Ba3CaBi2S (Immm)

This crystal was built from Sr3CaBi2S (Immm) by replacing Sr by Ba.

Method
We optimised the atoms and lattice with plane-wave HSE06 in our DFT code, keeping the symmetry. We then ran G0W0@r2SCAN (VASP) on the result. For comparison we relaxed it with r2SCAN (our DFT code).

Computing times, on virtual CPUs of a shared Intel Xeon server
Method | k-points | One run
HSE06 (our DFT code) | 3×3×3 | 2.7 min on 1 CPU
r2SCAN (our DFT code) | 5×5×5 | 4.3 min on 1 CPU
r2SCAN+D4 (our DFT code) | 5×5×5 | 71 s on 1 CPU
DD-RSH-CAM (our DFT code) | 3×3×3 | 3.2 min on 1 CPU
G0W0@r2SCAN (VASP) | 3×3×3 | not given
evGW0@r2SCAN (VASP) | 2×2×2 | not given
One run is the wall time to compute the 7-atom cell from scratch, at fixed geometry with those k-points, plus any analysis of its bands, orbitals and charges, which differs between methods. One run of DD-RSH-CAM (our DFT code) leaves out the run for its permittivity. Semilocal runs correct the energies, forces and stresses of HSE06 (our DFT code) for a coarse k-mesh, and a single run's time leaves them out.

A machine-learned potential finds that this structure, once disturbed, distorts and gains at least 16 meV per atom. The G0W0@r2SCAN gap is rough, as its basis and k-mesh aren't fully converged. Spin-orbit coupling is left out of the properties listed below, though the crystal holds Bi. The formation energy's elemental references include the S8 molecule. The HSE06 k-mesh is coarse, which can put its gap about 0.05 eV off.

Structure
data_Ba3CaBi2S
_symmetry_space_group_name_H-M 'Immm'
_symmetry_Int_Tables_number 71
_cell_length_a 5.371
_cell_length_b 5.748
_cell_length_c 18.452
_cell_angle_alpha 90
_cell_angle_beta 90
_cell_angle_gamma 90
loop_
_atom_site_label
_atom_site_fract_x
_atom_site_fract_y
_atom_site_fract_z
S1 0 0.5 0
Ca1 0 0 0.5
Ba1 0 0 0
Ba2 0 0.5 0.1748
Bi1 0.5 0 0.1326

Properties
Property | HSE06 | G0W0@r2SCAN | r2SCAN
Band gap (eV) | 0.85 | 1.12 | 0.72
Formation energy (eV/atom) | −1.398 | n/a | −1.474
Volume per atom (Å³) | 40.69 | n/a | 40.91
Harmonic-mean electron mass (m_e) | n/a | n/a | 0.264

The self-consistent evGW0@r2SCAN in the program VASP gives a band gap of 1.11 eV. Local-orbital LDA in the program SIESTA disagrees on the band gap, giving 0.23 eV. SG4 typically makes a semiconductor's gap 1.2 eV too narrow. SG4 in the program VASP disagrees on the band gap, giving 0.30 eV.

Stability
At 0 K, HSE06 finds a vibration that is very soft or unstable.